Relaxed structures: Na4OBrI

In Na4OBrI, every Na atom was replaced by Li, K or Ag. Each began in the structure of Na4OBrI, and the atoms and the lattice relaxed within its symmetry.

Li4OBrI (I4mm), relaxed in r2SCAN:
{"group": "I4mm", "cell": {"a": 3.997, "c": 14.952}, "sites": [["Br", "2a", 0, 0, 0.4898], ["I", "2a", 0, 0, 0.1929], ["Li", "2a", 0, 0, 0.7333], ["Li", "2a", 0, 0, 0.9827], ["Li", "4b", 0, 0.5, 0.3597], ["O", "2a", 0, 0, 0.8568]]}

K4OBrI (I4mm), relaxed in PBEsol:
{"group": "I4mm", "cell": {"a": 5.179, "c": 16.883}, "sites": [["Br", "2a", 0, 0, 0.4958], ["I", "2a", 0, 0, 0.2068], ["K", "2a", 0, 0, 0.0027], ["K", "2a", 0, 0, 0.7018], ["K", "4b", 0, 0.5, 0.3572], ["O", "2a", 0, 0, 0.8533]]}

Ag4OBrI (I4mm), unstable to distortion according to a learned potential, relaxed in PBEsol:
{"group": "I4mm", "cell": {"a": 4.256, "c": 15.758}, "sites": [["Ag", "2a", 0, 0, 0.0067], ["Ag", "2a", 0, 0, 0.6899], ["Ag", "4b", 0, 0.5, 0.3678], ["Br", "2a", 0, 0, 0.5164], ["I", "2a", 0, 0, 0.1872], ["O", "2a", 0, 0, 0.839]]}

Ag4OBrI (I4mm), unstable to distortion according to a learned potential, relaxed in r2SCAN:
{"group": "I4mm", "cell": {"a": 4.414, "c": 15.492}, "sites": [["Ag", "2a", 0, 0, 0.0062], ["Ag", "2a", 0, 0, 0.6938], ["Ag", "4b", 0, 0.5, 0.3604], ["Br", "2a", 0, 0, 0.5137], ["I", "2a", 0, 0, 0.1885], ["O", "2a", 0, 0, 0.8518]]}

Ag4OBrI (I4mm), held on the lattice of Na4OBrI, relaxed in HSE06:
{"group": "I4mm", "cell": {"a": 4.582, "c": 15.582}, "sites": [["Ag", "2a", 0, 0, 0.0065], ["Ag", "2a", 0, 0, 0.6951], ["Ag", "4b", 0, 0.5, 0.3586], ["Br", "2a", 0, 0, 0.5118], ["I", "2a", 0, 0, 0.1892], ["O", "2a", 0, 0, 0.8551]]}

Ag4OBrI (I4mm), held on the lattice of Na4OBrI, relaxed in PBEsol:
{"group": "I4mm", "cell": {"a": 4.56, "c": 15.407}, "sites": [["Ag", "2a", 0, 0, 0.0032], ["Ag", "2a", 0, 0, 0.6933], ["Ag", "4b", 0, 0.5, 0.3643], ["Br", "2a", 0, 0, 0.513], ["I", "2a", 0, 0, 0.1863], ["O", "2a", 0, 0, 0.8504]]}

Ag4OBrI (I4mm), held on the lattice of Na4OBrI, relaxed in r2SCAN:
{"group": "I4mm", "cell": {"a": 4.565, "c": 15.455}, "sites": [["Ag", "2a", 0, 0, 0.0046], ["Ag", "2a", 0, 0, 0.6954], ["Ag", "4b", 0, 0.5, 0.3605], ["Br", "2a", 0, 0, 0.5123], ["I", "2a", 0, 0, 0.1885], ["O", "2a", 0, 0, 0.8529]]}
